Relaxed structures: Sn2PtSe6

In Sn2PtSe6, every Se atom was replaced by S or Te. Each began in the structure of Sn2PtSe6, and the atoms and the lattice relaxed within its symmetry.

Sn2PtSe6 (P-3m1), relaxed in r2SCAN+rVV10 (our DFT code):
{"group": "P-3m1", "cell": {"a": 3.788, "c": 17.837}, "sites": [["Pt", "1a", 0, 0, 0], ["Se", "2d", "1/3", "2/3", 0.071], ["Se", "2d", "1/3", "2/3", 0.4129], ["Se", "2d", "1/3", "2/3", 0.7654], ["Sn", "2c", 0, 0, 0.3238]]}

Sn2PtSe6 (P-3m1), relaxed in rVV10 (our DFT code):
{"group": "P-3m1", "cell": {"a": 3.903, "c": 17.119}, "sites": [["Pt", "1a", 0, 0, 0], ["Se", "2d", "1/3", "2/3", 0.0744], ["Se", "2d", "1/3", "2/3", 0.4169], ["Se", "2d", "1/3", "2/3", 0.7731], ["Sn", "2c", 0, 0, 0.3223]]}

Sn2PtSe6 (P-3m1), relaxed in LDA (GPAW) (doubtful: it relaxed to a cell whose proportions differ from the given one's by over 8%):
{"group": "P-3m1", "cell": {"a": 3.791, "c": 16.323}, "sites": [["Pt", "1a", 0, 0, 0], ["Se", "2d", "1/3", "2/3", 0.0751], ["Se", "2d", "1/3", "2/3", 0.416], ["Se", "2d", "1/3", "2/3", 0.778], ["Sn", "2c", 0, 0, 0.3195]]}

Sn2PtSe6 (P-3m1), relaxed in SCAN+rVV10 (VASP):
{"group": "P-3m1", "cell": {"a": 3.786, "c": 17.857}, "sites": [["Pt", "1a", 0, 0, 0], ["Se", "2d", "1/3", "2/3", 0.0696], ["Se", "2d", "1/3", "2/3", 0.4127], ["Se", "2d", "1/3", "2/3", 0.7658], ["Sn", "2c", 0, 0, 0.3235]]}

Sn2PtSe6 (P-3m1), relaxed in rev-vdW-DF2 (CP2K):
{"group": "P-3m1", "cell": {"a": 3.879, "c": 17.08}, "sites": [["Pt", "1a", 0, 0, 0], ["Se", "2d", "1/3", "2/3", 0.0737], ["Se", "2d", "1/3", "2/3", 0.4155], ["Se", "2d", "1/3", "2/3", 0.7748], ["Sn", "2c", 0, 0, 0.3208]]}

Sn2PtS6 (P-3m1), relaxed in rVV10 (our DFT code):
{"group": "P-3m1", "cell": {"a": 3.699, "c": 16.735}, "sites": [["Pt", "1a", 0, 0, 0], ["S", "2d", "1/3", "2/3", 0.0719], ["S", "2d", "1/3", "2/3", 0.4136], ["S", "2d", "1/3", "2/3", 0.7661], ["Sn", "2c", 0, 0, 0.3238]]}

Sn2PtS6 (P-3m1), relaxed in LDA (GPAW):
{"group": "P-3m1", "cell": {"a": 3.602, "c": 16.023}, "sites": [["Pt", "1a", 0, 0, 0], ["S", "2d", "1/3", "2/3", 0.0722], ["S", "2d", "1/3", "2/3", 0.4129], ["S", "2d", "1/3", "2/3", 0.7713], ["Sn", "2c", 0, 0, 0.3209]]}

Sn2PtS6 (P-3m1), relaxed in SCAN+rVV10 (VASP):
{"group": "P-3m1", "cell": {"a": 3.609, "c": 17.356}, "sites": [["Pt", "1a", 0, 0, 0], ["S", "2d", "1/3", "2/3", 0.0677], ["S", "2d", "1/3", "2/3", 0.4103], ["S", "2d", "1/3", "2/3", 0.7603], ["Sn", "2c", 0, 0, 0.325]]}

Sn2PtS6 (P-3m1), relaxed in rev-vdW-DF2 (CP2K):
{"group": "P-3m1", "cell": {"a": 3.682, "c": 16.462}, "sites": [["Pt", "1a", 0, 0, 0], ["S", "2d", "1/3", "2/3", 0.0719], ["S", "2d", "1/3", "2/3", 0.4137], ["S", "2d", "1/3", "2/3", 0.7697], ["Sn", "2c", 0, 0, 0.322]]}

Sn2PtTe6 (P-3m1), relaxed in rVV10 (our DFT code):
{"group": "P-3m1", "cell": {"a": 4.247, "c": 17.547}, "sites": [["Pt", "1a", 0, 0, 0], ["Sn", "2c", 0, 0, 0.324], ["Te", "2d", "1/3", "2/3", 0.0755], ["Te", "2d", "1/3", "2/3", 0.4273], ["Te", "2d", "1/3", "2/3", 0.7821]]}

Sn2PtTe6 (P-3m1), relaxed in LDA (GPAW):
{"group": "P-3m1", "cell": {"a": 4.094, "c": 16.862}, "sites": [["Pt", "1a", 0, 0, 0], ["Sn", "2c", 0, 0, 0.3232], ["Te", "2d", "1/3", "2/3", 0.0765], ["Te", "2d", "1/3", "2/3", 0.4285], ["Te", "2d", "1/3", "2/3", 0.7841]]}

Sn2PtTe6 (P-3m1), relaxed in SCAN+rVV10 (VASP):
{"group": "P-3m1", "cell": {"a": 4.117, "c": 17.53}, "sites": [["Pt", "1a", 0, 0, 0], ["Sn", "2c", 0, 0, 0.3162], ["Te", "2d", "1/3", "2/3", 0.0731], ["Te", "2d", "1/3", "2/3", 0.416], ["Te", "2d", "1/3", "2/3", 0.7881]]}

Sn2PtTe6 (P-3m1), relaxed in rev-vdW-DF2 (CP2K):
{"group": "P-3m1", "cell": {"a": 4.213, "c": 17.74}, "sites": [["Pt", "1a", 0, 0, 0], ["Sn", "2c", 0, 0, 0.323], ["Te", "2d", "1/3", "2/3", 0.0752], ["Te", "2d", "1/3", "2/3", 0.425], ["Te", "2d", "1/3", "2/3", 0.7818]]}

Sn2PtS6 (P-3m1), held on the lattice of Sn2PtSe6, relaxed in r2SCAN+rVV10 (our DFT code):
{"group": "P-3m1", "cell": {"a": 3.788, "c": 17.837}, "sites": [["Pt", "1a", 0, 0, 0], ["S", "2d", "1/3", "2/3", 0.0623], ["S", "2d", "1/3", "2/3", 0.3921], ["S", "2d", "1/3", "2/3", 0.7679], ["Sn", "2c", 0, 0, 0.3121]]}

Sn2PtS6 (P-3m1), held on the lattice of Sn2PtSe6, relaxed in rVV10 (our DFT code):
{"group": "P-3m1", "cell": {"a": 3.903, "c": 17.121}, "sites": [["Pt", "1a", 0, 0, 0], ["S", "2d", "1/3", "2/3", 0.0651], ["S", "2d", "1/3", "2/3", 0.3973], ["S", "2d", "1/3", "2/3", 0.772], ["Sn", "2c", 0, 0, 0.3127]]}

Sn2PtS6 (P-3m1), held on the lattice of Sn2PtSe6, relaxed in LDA (GPAW) (doubtful: it relaxed to a cell whose proportions differ from the given one's by over 8%):
{"group": "P-3m1", "cell": {"a": 3.79, "c": 16.322}, "sites": [["Pt", "1a", 0, 0, 0], ["S", "2d", "1/3", "2/3", 0.0651], ["S", "2d", "1/3", "2/3", 0.3763], ["S", "2d", "1/3", "2/3", 0.7963], ["Sn", "2c", 0, 0, 0.2903]]}

Sn2PtS6 (P-3m1), held on the lattice of Sn2PtSe6, relaxed in rev-vdW-DF2 (CP2K):
{"group": "P-3m1", "cell": {"a": 3.879, "c": 17.082}, "sites": [["Pt", "1a", 0, 0, 0], ["S", "2d", "1/3", "2/3", 0.0645], ["S", "2d", "1/3", "2/3", 0.3936], ["S", "2d", "1/3", "2/3", 0.7775], ["Sn", "2c", 0, 0, 0.3082]]}
